Relaxed structures: Au2Pb

In Au2Pb, every Au atom was replaced by Ga, In or Hg. Each began in the structure of Au2Pb, and the atoms and the lattice relaxed within its symmetry.

Hg2Pb (Fd-3m), unstable to distortion according to a learned potential, relaxed in PBE (GPAW):
{"group": "Fd-3m", "origin": 2, "cell": {"a": 8.71}, "sites": [["Hg", "16c", 0, 0, 0], ["Pb", "8b", 0.125, 0.125, 0.625]]}

Ga2Pb (Fd-3m), held on the lattice of Au2Pb, relaxed in PBE (GPAW):
{"group": "Fd-3m", "origin": 2, "cell": {"a": 8.13}, "sites": [["Ga", "16c", 0, 0, 0], ["Pb", "8b", 0.125, 0.125, 0.625]]}
